Relaxed structures: La2PdZn

Films of La2PdZn were cut with (010), (100) or (110) faces. Each has the bulk's composition, and bare surfaces. Indices refer to the conventional cell of the ordered crystal (P21/m). The in-plane lattice was held at the bulk's, and all atoms relaxed.

The (010) surface of La2PdZn (P21/m), 9.2 Å film, relaxed in r2SCAN:
16
Lattice="8.0465 -0.0341 0 -2.2792 5.6228 0 0 0 19.9278" pbc="T T F"
Zn 0.767 3.837 6.353
La 6.992 1.275 6.48
La 2.822 1.48 6.457
Pd 4.951 3.57 6.777
Pd 0.857 2.048 8.646
Zn 4.917 1.874 8.789
La 2.876 4.321 8.78
La -1.193 4.427 8.778
La 6.96 1.162 11.15
La 2.891 1.268 11.148
Zn 0.85 3.715 11.138
Pd 4.911 3.541 11.281
Pd 0.816 2.019 13.151
La -1.225 4.314 13.448
La 2.946 4.109 13.471
Zn 5 1.751 13.575

The (010) surface of La2PdZn (P21/m), 9.2 Å film, relaxed in PBEsol:
16
Lattice="7.8819 -0.0084 0 -2.2149 5.5497 0 0 0 19.9278" pbc="T T F"
Zn 0.732 3.794 6.403
La 6.841 1.254 6.531
La 2.788 1.469 6.525
Pd 4.875 3.561 6.802
Pd 0.835 2.043 8.68
Zn 4.83 1.908 8.831
La 2.815 4.315 8.79
La -1.158 4.413 8.802
La 6.825 1.128 11.126
La 2.852 1.226 11.138
Zn 0.837 3.634 11.097
Pd 4.832 3.499 11.248
Pd 0.792 1.981 13.126
La 2.879 4.072 13.403
La -1.174 4.287 13.397
Zn 4.935 1.747 13.525

The (100) surface of La2PdZn (P21/m), 11.1 Å film, relaxed in r2SCAN:
16
Lattice="4.7229 0 0 0 8.0465 0 0 0 21.8543" pbc="T T F"
La 3.542 3.279 6.649
La 3.542 7.382 6.644
Zn 1.181 5.331 7.191
Pd 1.181 1.241 7.582
Pd 3.542 5.301 8.741
Zn 3.542 1.231 9.068
La 1.181 3.264 9.61
La 1.181 7.151 9.745
La 3.542 4.432 12.109
La 3.542 0.272 12.244
Zn 1.181 2.305 12.786
Pd 1.181 6.281 13.114
Pd 3.542 2.295 14.273
Zn 3.542 6.252 14.664
La 1.181 0.258 15.205
La 1.181 4.2 15.21

The (100) surface of La2PdZn (P21/m), 11.1 Å film, relaxed in PBEsol:
16
Lattice="4.6233 0 0 0 7.8819 0 0 0 21.8543" pbc="T T F"
La 3.468 3.512 6.749
La 3.468 7.612 6.76
Zn 1.156 5.562 7.296
Pd 1.156 1.604 7.682
Pd 3.468 5.556 8.844
Zn 3.468 1.613 9.247
La 1.156 3.647 9.765
La 1.156 7.383 9.811
La 3.468 3.963 12.044
La 3.468 7.699 12.089
Zn 1.156 1.851 12.607
Pd 1.156 5.79 13.01
Pd 3.468 1.86 14.172
Zn 3.468 5.784 14.559
La 1.156 3.733 15.095
La 1.156 7.833 15.105

The (110) surface of La2PdZn (P21/m), 10.6 Å film, relaxed in r2SCAN:
24
Lattice="8.0465 -0.0263 0 -2.2792 7.3431 0 0 0 22.9632" pbc="T T F"
Zn 0.511 6.327 6.347
Pd 5.037 6.454 6.852
La 5.085 1.071 7.76
La 1.024 1.167 7.877
La 2.844 4.785 7.853
La -1.191 4.655 8.276
Pd 0.842 6.827 9.215
Zn 4.776 6.668 9.436
Zn 3.113 2.317 9.877
Pd 7.135 2.011 10.15
La 1.052 4.311 11.32
La 5.213 4.199 11.406
La 1.188 0.359 11.643
La 5.074 0.445 11.557
Pd 3.151 2.633 12.813
Zn 7.173 2.326 13.086
Zn 3.231 5.319 13.527
Pd -0.881 5.187 13.748
La 3.43 0.015 14.688
La 1.216 3.503 15.086
La 5.163 7.202 15.11
La 5.202 3.573 15.203
Pd 2.97 5.533 16.111
Zn -0.55 5.686 16.616

The (110) surface of La2PdZn (P21/m), 10.6 Å film, relaxed in PBEsol:
24
Lattice="7.8819 -0.0065 0 -2.2149 7.2232 0 0 0 22.9632" pbc="T T F"
Zn 0.436 6.276 6.408
Pd 5.003 6.387 6.905
La 4.999 1.137 7.733
La 0.994 1.222 7.936
La 2.809 4.726 7.873
La -1.129 4.6 8.384
Pd 0.897 6.769 9.211
Zn 4.645 6.611 9.457
Zn 3.059 2.278 9.93
Pd 6.988 2.001 10.202
La 1.073 4.295 11.312
La 5.128 4.162 11.369
La 4.96 0.435 11.595
La 1.132 0.308 11.652
Pd 3.099 2.596 12.761
Zn 7.029 2.319 13.033
Zn 3.227 5.209 13.507
Pd -0.907 5.058 13.752
La 3.334 0.002 14.579
La 1.211 3.381 15.027
La 5.064 7.094 15.09
La 5.088 3.459 15.23
Pd 2.87 5.433 16.058
Zn -0.446 5.55 16.555
